Computed properties of Sr2CaZr3O9 (Pm)

This crystal was modelled from Sr2CaTi3O9 (Pm) by replacing Ti by Zr.

We optimised the atoms and lattice with plane-wave r2SCAN in our DFT code, keeping the symmetry. We then ran the hybrid HSE06 (our DFT code) on the result.

Computing times, on virtual CPUs of a shared Intel Xeon server
Method | k-points | One run
r2SCAN (our DFT code) | 6×1×6 | 2.9 min on 12 CPUs
r2SCAN (VASP) | 6×1×6 | not given
r2SCAN+D3(BJ) (our DFT code) | 6×1×6 | 7.8 min on 6 CPUs
HSE06 (our DFT code) | 3×1×3 | 7.3 min on 6 CPUs
One run is the wall time to compute the 60-atom cell from scratch, at fixed geometry with those k-points, plus any analysis of its bands, orbitals and charges, which differs between methods.

The crystal is monoclinic (Pm). Its primitive cell in POSCAR format:
Sr2CaZr3O9
1.0
5.8193 0 0.009
0 24.4451 0
0.0014 0 5.723
O Ca Zr Sr
36 4 12 8
Direct
0.0404 0.5 0.3968
0.0418 0.8328 0.423
0.0418 0.1672 0.423
0.5392 0.5 0.1064
0.5178 0.8328 0.0986
0.5178 0.1672 0.0986
0.9767 0.3345 0.5787
0.9767 0.6655 0.5787
0.9733 0 0.5767
0.484 0.3346 0.9237
0.484 0.6654 0.9237
0.4885 0 0.9255
0.7044 0.5641 0.7059
0.7031 0.8986 0.7016
0.7038 0.2333 0.702
0.2044 0.4352 0.7966
0.2132 0.7633 0.7871
0.2122 0.0971 0.7877
0.2911 0.4034 0.2941
0.2868 0.7351 0.2863
0.287 0.0694 0.2868
0.7926 0.2634 0.2056
0.7919 0.5961 0.208
0.7934 0.9288 0.2046
0.2868 0.2649 0.2863
0.2911 0.5966 0.2941
0.287 0.9306 0.2868
0.7919 0.4039 0.208
0.7926 0.7366 0.2056
0.7934 0.0712 0.2046
0.7044 0.4359 0.7059
0.7038 0.7667 0.702
0.7031 0.1014 0.7016
0.2044 0.5648 0.7966
0.2122 0.9029 0.7877
0.2132 0.2367 0.7871
0.4526 0.5 0.5101
0.4547 0.8328 0.5085
0.4547 0.1672 0.5085
0.9531 0.5 0.9929
0.9992 0.2502 0.4996
0.9974 0.5811 0.4995
0.998 0.9157 0.4991
0.4987 0.4189 0.0029
0.5006 0.7501 0.9999
0.5008 0.0845 0.0002
0.9974 0.4189 0.4995
0.9992 0.7498 0.4996
0.998 0.0843 0.4991
0.4987 0.5811 0.0029
0.5008 0.9155 0.0002
0.5006 0.2499 0.9999
0.9664 0.8329 0.9939
0.9664 0.1671 0.9939
0.534 0.3337 0.4909
0.534 0.6663 0.4909
0.5308 0 0.4915
0.0377 0.3345 0.0106
0.0377 0.6655 0.0106
0.0384 0 0.0093

Band gap (eV): r2SCAN gives 4.37, HSE06 gives 5.41
Formation energy (eV/atom): r2SCAN gives −3.589
Volume per atom (Å³): r2SCAN gives 13.57
Harmonic-mean electron mass (m_e): r2SCAN gives 0.759

In r2SCAN the gap is nearly direct; the valence edge is mainly O p; the conduction edge is mainly Zr d.

At 0 K, the machine-learned potential MACE-MPA-0 finds no imaginary vibration at the zone centre.